Relaxed structures: HfTiMoCo

In HfTiMoCo, one Co atom in 8 was replaced by Fe or Ru. All runs used one cell of 32 atoms, in which the atoms and the lattice relaxed.

HfTiMoCo (F-43m), relaxed in HSE06:
{"group": "F-43m", "cell": {"a": 6.267}, "sites": [["Co", "4c", 0.25, 0.25, 0.25], ["Hf", "4a", 0, 0, 0], ["Mo", "4d", 0.25, 0.25, 0.75], ["Ti", "4b", 0, 0, 0.5]]}

HfTiMoCo (F-43m), relaxed in HISS:
{"group": "F-43m", "cell": {"a": 6.255}, "sites": [["Co", "4c", 0.25, 0.25, 0.25], ["Hf", "4a", 0, 0, 0], ["Mo", "4d", 0.25, 0.25, 0.75], ["Ti", "4b", 0, 0, 0.5]]}

Fe substituting for Co in HfTiMoCo (F-43m), 1 in 8, spin-polarized, relaxed in r2SCAN:
{"group": "F-43m", "cell": {"a": 12.586}, "sites": [["Co", "4b", 0, 0, 0.5], ["Co", "24g", 0.0001, 0.25, 0.75], ["Fe", "4a", 0, 0, 0], ["Hf", "16e", 0.1247, 0.1247, 0.6247], ["Hf", "16e", 0.1273, 0.1273, 0.1273], ["Mo", "4c", 0.25, 0.25, 0.25], ["Mo", "4d", 0.25, 0.25, 0.75], ["Mo", "24f", 0, 0, 0.2471], ["Ti", "16e", 0.1247, 0.1247, 0.3753], ["Ti", "16e", 0.1273, 0.1273, 0.8727]]}

Fe substituting for Co in HfTiMoCo (F-43m), 1 in 8, spin-polarized, relaxed in PBEsol:
{"group": "F-43m", "cell": {"a": 12.45}, "sites": [["Co", "4b", 0, 0, 0.5], ["Co", "24g", 0, 0.25, 0.25], ["Fe", "4a", 0, 0, 0], ["Hf", "16e", 0.1251, 0.1251, 0.1251], ["Hf", "16e", 0.1251, 0.1251, 0.6251], ["Mo", "4c", 0.25, 0.25, 0.25], ["Mo", "4d", 0.25, 0.25, 0.75], ["Mo", "24f", 0, 0, 0.25], ["Ti", "16e", 0.1246, 0.1246, 0.8754], ["Ti", "16e", 0.1249, 0.1249, 0.3751]]}

Ru substituting for Co in HfTiMoCo (F-43m), 1 in 8, relaxed in r2SCAN:
{"group": "F-43m", "cell": {"a": 12.568}, "sites": [["Co", "4b", 0, 0, 0.5], ["Co", "24g", 0.0001, 0.25, 0.75], ["Hf", "16e", 0.1252, 0.1252, 0.6252], ["Hf", "16e", 0.126, 0.126, 0.126], ["Mo", "4c", 0.25, 0.25, 0.25], ["Mo", "4d", 0.25, 0.25, 0.75], ["Mo", "24f", 0, 0, 0.2516], ["Ru", "4a", 0, 0, 0], ["Ti", "16e", 0.1246, 0.1246, 0.3754], ["Ti", "16e", 0.125, 0.125, 0.875]]}

Ru substituting for Co in HfTiMoCo (F-43m), 1 in 8, relaxed in PBEsol:
{"group": "F-43m", "cell": {"a": 12.475}, "sites": [["Co", "4b", 0, 0, 0.5], ["Co", "24g", 0.0002, 0.25, 0.75], ["Hf", "16e", 0.1252, 0.1252, 0.6252], ["Hf", "16e", 0.126, 0.126, 0.126], ["Mo", "4c", 0.25, 0.25, 0.25], ["Mo", "4d", 0.25, 0.25, 0.75], ["Mo", "24f", 0, 0, 0.2513], ["Ru", "4a", 0, 0, 0], ["Ti", "16e", 0.1245, 0.1245, 0.3755], ["Ti", "16e", 0.1251, 0.1251, 0.8749]]}

Ru substituting for Co in HfTiMoCo (F-43m), 1 in 8, relaxed in HSE06:
{"group": "F-43m", "cell": {"a": 12.558}, "sites": [["Co", "4b", 0, 0, 0.5], ["Co", "24g", 0.0001, 0.25, 0.25], ["Hf", "16e", 0.1253, 0.1253, 0.6253], ["Hf", "16e", 0.1259, 0.1259, 0.1259], ["Mo", "4c", 0.25, 0.25, 0.25], ["Mo", "4d", 0.25, 0.25, 0.75], ["Mo", "24f", 0, 0, 0.252], ["Ru", "4a", 0, 0, 0], ["Ti", "16e", 0.1245, 0.1245, 0.3755], ["Ti", "16e", 0.1246, 0.1246, 0.8754]]}

Ru substituting for Co in HfTiMoCo (F-43m), 1 in 8, relaxed in HISS:
{"group": "F-43m", "cell": {"a": 12.534}, "sites": [["Co", "4b", 0, 0, 0.5], ["Co", "24g", 0.0001, 0.25, 0.25], ["Hf", "16e", 0.1253, 0.1253, 0.6253], ["Hf", "16e", 0.1259, 0.1259, 0.1259], ["Mo", "4c", 0.25, 0.25, 0.25], ["Mo", "4d", 0.25, 0.25, 0.75], ["Mo", "24f", 0, 0, 0.2522], ["Ru", "4a", 0, 0, 0], ["Ti", "16e", 0.1246, 0.1246, 0.8754], ["Ti", "16e", 0.1246, 0.1246, 0.3754]]}
